Relaxed structures: In4NPAs2

A uniaxial stress strained In4NPAs2 along [010]. Positive strain is tensile. Indices refer to the conventional cell of the ordered crystal (Pm). The atoms and the rest of the lattice relaxed, so that the only stress is the imposed one.

In4NPAs2 (Pm), -2.4% uniaxial strain along [010], relaxed in PBE (VASP):
{"group": "Pm", "cell": {"a": 6.779, "b": 4.017, "c": 7.242, "beta": 90.22}, "sites": [["As", "1b", 0.376, 0.5, 0.8253], ["As", "1b", 0.8712, 0.5, 0.159], ["In", "1a", 0.5538, 0, 0.6623], ["In", "1a", 0.9898, 0, 0.3715], ["In", "1b", 0.4818, 0.5, 0.1725], ["In", "1b", 0.9788, 0.5, 0.7934], ["N", "1a", 0.8797, 0, 0.6612], ["P", "1a", 0.3689, 0, 0.3548]]}

In4NPAs2 (Pm), -1.2% uniaxial strain along [010], relaxed in PBE (VASP):
{"group": "Pm", "cell": {"a": 6.762, "b": 4.066, "c": 7.204, "beta": 90.31}, "sites": [["As", "1b", 0.3774, 0.5, 0.8232], ["As", "1b", 0.8711, 0.5, 0.1606], ["In", "1a", 0.5533, 0, 0.6628], ["In", "1a", 0.9894, 0, 0.371], ["In", "1b", 0.4803, 0.5, 0.1732], ["In", "1b", 0.9792, 0.5, 0.7941], ["N", "1a", 0.8801, 0, 0.6625], ["P", "1a", 0.3694, 0, 0.3526]]}

In4NPAs2 (Pm), +1.2% uniaxial strain along [010], relaxed in PBE (VASP):
{"group": "Pm", "cell": {"a": 6.737, "b": 4.165, "c": 7.141, "beta": 90.46}, "sites": [["As", "1b", 0.3789, 0.5, 0.8183], ["As", "1b", 0.8717, 0.5, 0.165], ["In", "1a", 0.5529, 0, 0.6629], ["In", "1a", 0.9891, 0, 0.372], ["In", "1b", 0.4786, 0.5, 0.1731], ["In", "1b", 0.978, 0.5, 0.7953], ["N", "1a", 0.8806, 0, 0.6655], ["P", "1a", 0.3703, 0, 0.348]]}

In4NPAs2 (Pm), +2.4% uniaxial strain along [010], relaxed in PBE (VASP):
{"group": "Pm", "cell": {"a": 6.725, "b": 4.215, "c": 7.108, "beta": 90.54}, "sites": [["As", "1b", 0.3796, 0.5, 0.8157], ["As", "1b", 0.872, 0.5, 0.1673], ["In", "1a", 0.5527, 0, 0.6628], ["In", "1a", 0.989, 0, 0.3726], ["In", "1b", 0.4779, 0.5, 0.1729], ["In", "1b", 0.9774, 0.5, 0.796], ["N", "1a", 0.8808, 0, 0.6671], ["P", "1a", 0.3707, 0, 0.3456]]}

In4NPAs2 (Pm), +2.4% uniaxial strain along [010], other dimensions held, relaxed in PBE (VASP):
{"group": "Pm", "cell": {"a": 6.75, "b": 4.215, "c": 7.173, "beta": 90.39}, "sites": [["As", "1b", 0.3801, 0.5, 0.8178], ["As", "1b", 0.8723, 0.5, 0.1665], ["In", "1a", 0.5521, 0, 0.6623], ["In", "1a", 0.9886, 0, 0.3724], ["In", "1b", 0.4785, 0.5, 0.1733], ["In", "1b", 0.9777, 0.5, 0.7956], ["N", "1a", 0.8801, 0, 0.6654], ["P", "1a", 0.3707, 0, 0.3467]]}
